Relaxed structures: La4YIn5

Films of La4YIn5 with (110) faces were cut to different thicknesses. Each has the bulk's composition, and bare surfaces. The in-plane lattice was held at the bulk's, and all atoms relaxed.

The (110) surface of La4YIn5 (P4/mmm), 5.4 Å film, relaxed in r2SCAN:
20
Lattice="20.1128 0 0 0 5.464 0 0 0 15.6951" pbc="T T F"
La 3.887 2.732 6.17
La 16.226 2.732 6.17
La 7.974 2.732 6.253
La 12.139 2.732 6.253
Y 0 2.732 6.425
In 1.891 0 6.657
In 18.222 0 6.657
In 5.883 0 6.755
In 10.056 0 6.765
In 14.23 0 6.755
In 5.883 2.732 8.94
In 10.056 2.732 8.93
In 14.23 2.732 8.94
In 1.891 2.732 9.038
In 18.222 2.732 9.038
Y 0 0 9.27
La 7.974 0 9.443
La 12.139 0 9.443
La 3.887 0 9.525
La 16.226 0 9.525

The (110) surface of La4YIn5 (P4/mmm), 5.4 Å film, relaxed in PBEsol:
20
Lattice="19.7432 0 0 0 5.39 0 0 0 15.6951" pbc="T T F"
La 3.845 2.695 6.174
La 15.899 2.695 6.174
La 7.827 2.695 6.268
La 11.916 2.695 6.268
Y 0 2.695 6.448
In 1.911 0 6.7
In 17.832 0 6.7
In 5.782 0 6.765
In 9.872 0 6.788
In 13.961 0 6.765
In 5.782 2.695 8.93
In 9.872 2.695 8.907
In 13.961 2.695 8.93
In 1.911 2.695 8.995
In 17.832 2.695 8.995
Y 0 0 9.247
La 7.827 0 9.427
La 11.916 0 9.427
La 3.845 0 9.521
La 15.899 0 9.521

The (110) surface of La4YIn5 (P4/mmm), 8.1 Å film, relaxed in r2SCAN (doubtful: the cell's symmetry or starting geometry may have kept it from a lower structure):
30
Lattice="20.1128 0 0 0 5.464 0 0 0 18.3902" pbc="T T F"
In 1.671 0 6.318
In 18.442 0 6.318
La 3.783 2.732 6.265
La 16.33 2.732 6.265
In 5.864 0 6.478
In 10.056 0 6.491
In 14.249 0 6.478
Y 0 2.732 6.599
La 7.906 2.732 6.56
La 12.206 2.732 6.56
Y 0 0 9.195
La 3.802 0 9.195
La 7.968 0 9.195
La 12.145 0 9.195
La 16.311 0 9.195
In 1.848 2.732 9.195
In 5.754 2.732 9.195
In 10.056 2.732 9.195
In 14.359 2.732 9.195
In 18.265 2.732 9.195
Y 0 2.732 11.791
La 7.906 2.732 11.83
La 12.206 2.732 11.83
In 5.864 0 11.912
In 10.056 0 11.899
In 14.249 0 11.912
In 1.671 0 12.072
In 18.442 0 12.072
La 3.783 2.732 12.125
La 16.33 2.732 12.125

The (110) surface of La4YIn5 (P4/mmm), 8.1 Å film, relaxed in PBEsol (doubtful: the cell's symmetry or starting geometry may have kept it from a lower structure):
30
Lattice="19.7432 0 0 0 5.39 0 0 0 18.3902" pbc="T T F"
In 1.675 0 6.385
In 18.068 0 6.385
La 3.721 2.695 6.351
La 16.022 2.695 6.351
In 5.736 0 6.508
In 14.008 0 6.508
In 9.872 0 6.582
Y 0 2.695 6.599
La 7.744 2.695 6.638
La 12 2.695 6.638
Y 0 0 9.195
La 3.73 0 9.195
La 7.789 0 9.195
La 11.955 0 9.195
La 16.013 0 9.195
In 1.802 2.695 9.195
In 5.633 2.695 9.195
In 9.872 2.695 9.195
In 14.11 2.695 9.195
In 17.941 2.695 9.195
In 9.872 0 11.809
Y 0 2.695 11.791
La 7.744 2.695 11.752
La 12 2.695 11.752
In 5.736 0 11.883
In 14.008 0 11.883
In 1.675 0 12.005
In 18.068 0 12.005
La 3.721 2.695 12.039
La 16.022 2.695 12.039
